Trigonal LiIrSi2O6 from first principles

This crystal was built from LiIrPb2O6 (R3) by replacing Pb by Si.

The geometry is from r2SCAN (our DFT code, 500 eV cutoff) under symmetry constraints. Values from the hybrid HSE06 (our DFT code), PBEsol (our DFT code) and the machine-learned potential MACE-MPA-0 follow a separate relaxation.

Computing times, on virtual CPUs of a shared AMD EPYC server
Method | k-points | One run
r2SCAN (our DFT code) | 7×7×7 | 60 s on 1 CPU
PBEsol (our DFT code) | 7×7×7 | 29 s on 1 CPU
MS2 (VASP) | 7×7×7 | not given
HSE06 (our DFT code) | 7×7×7 | 57 s on 4 CPUs
HISS (our DFT code) | 7×7×7 | 43 s on 4 CPUs
MACE-MPA-0 | n/a | under 1 s on 1 CPU
One run is the wall time to compute the 10-atom cell from scratch, at fixed geometry with those k-points, plus any analysis of its bands, orbitals and charges, which differs between methods.

Spin-orbit coupling is left out of the properties listed below, though the crystal holds Ir.

Property | Method and value
Band gap (eV) | r2SCAN gives 3.27, HSE06 gives 4.54, PBEsol gives 2.54
Formation energy (eV/atom) | r2SCAN gives −2.030, HSE06 gives −1.950, PBEsol gives −1.943, MACE-MPA-0 gives −1.965
Volume per atom (Å³) | r2SCAN gives 8.56, HSE06 gives 8.49, PBEsol gives 8.56, MACE-MPA-0 gives 8.73
Bulk modulus (GPa) | r2SCAN gives 225, HSE06 gives 232, PBEsol gives 219, MACE-MPA-0 gives 193
Harmonic-mean electron mass (m_e) | r2SCAN gives 2.043, HSE06 gives 0.633, PBEsol gives 0.665
Harmonic-mean hole mass (m_e) | HSE06 gives 2.78
Shear modulus (GPa) | r2SCAN gives 97, HSE06 gives 104, PBEsol gives 104, MACE-MPA-0 gives 61

In r2SCAN the gap is indirect; the valence edge is mainly Ir d and O p. The hybrid HISS in our DFT code disagrees on the band gap, giving 5.94 eV.

At 0 K, PBEsol finds no imaginary vibration at the zone centre.

Trigonal, R3 (No. 146, hexagonal axes), with a = 4.852 Å, c = 12.600 Å
Li 3a (0, 0, 0.0026)
O 9b (0.2782, 0.3329, 0.2894), 9b (0.3263, 0.0579, 0.1226)
Ir 3a (0, 0, 0.5189)
Si 3a (0, 0, 0.2147), 3a (0, 0, 0.7243)

Li has 6 O at 1.97 to 2.10 Å; Si has 6 O at 1.73 to 1.97 Å; Ir has 6 O at 1.99 to 2.07 Å.